LiZnH2 (P4/mmm)

This crystal was derived from AgZnH2 (P4/mmm; itself made from LiNiH2 by substitution) by replacing Ag by Li.

The geometry is from r2SCAN (VASP, 520 eV cutoff) under symmetry constraints. Single-point runs followed with LDA (GPAW). Values from PBEsol (VASP) and the machine-learned potential PET-OMAD-S follow a separate relaxation.

Computing times, on virtual CPUs of a shared Intel Xeon server
Method | k-points | One run
r2SCAN (VASP) | 12×12×10 | not given
r2SCAN (GPAW) | 12×12×10 | 87 s on 2 CPUs
PBEsol (VASP) | 12×12×10 | not given
LDA (GPAW) | 12×12×10 | 29 s on 2 CPUs
PET-OMAD-S | n/a | under 1 s on 1 CPU
One run is the wall time to compute the 4-atom cell from scratch, at fixed geometry with those k-points, plus any analysis of its bands, orbitals and charges, which differs between methods.

The cell's proportions changed by 49% as it relaxed. A machine-learned potential finds that this structure, once disturbed, distorts and gains at least 128 meV per atom. The Fermi velocity is from interpolated bands, which at times puts it 10 to 20% too low. The density of states is a broadened average over interpolated bands, and can be 20% or more from the value at the Fermi level itself.

data_LiZnH2
_symmetry_space_group_name_H-M 'P4/mmm'
_symmetry_Int_Tables_number 123
_cell_length_a 3.57
_cell_length_b 3.57
_cell_length_c 2.839
_cell_angle_alpha 90
_cell_angle_beta 90
_cell_angle_gamma 90
loop_
_atom_site_label
_atom_site_fract_x
_atom_site_fract_y
_atom_site_fract_z
H1 0 0.5 0.5
Zn1 0.5 0.5 0.5
Li1 0 0 0

At 0 K, PBEsol finds no imaginary vibration at the zone centre, though PET-OMAD-S finds it unstable, with imaginary vibration at the zone centre (down to 35i cm⁻¹).

Property | r2SCAN | PBEsol | PET-OMAD-S | LDA
Formation energy (eV/atom) | −0.026 | −0.037 | −0.027 | n/a
Volume per atom (Å³) | 9.05 | 8.95 | 8.96 | n/a
Bulk modulus (GPa) | n/a | n/a | 49 | n/a
Density of states at E_F (states/eV per atom) | 0.15 | 0.16 | n/a | 0.16
Highest phonon at Γ (cm⁻¹) | n/a | 1329 | 1277 | n/a
Mean Fermi velocity (10⁵ m/s) | n/a | 9.1 | n/a | 9.2

It has no band gap in r2SCAN. Local-orbital PBEsol in the program SIESTA has no result, as it relaxes the parent to another structure.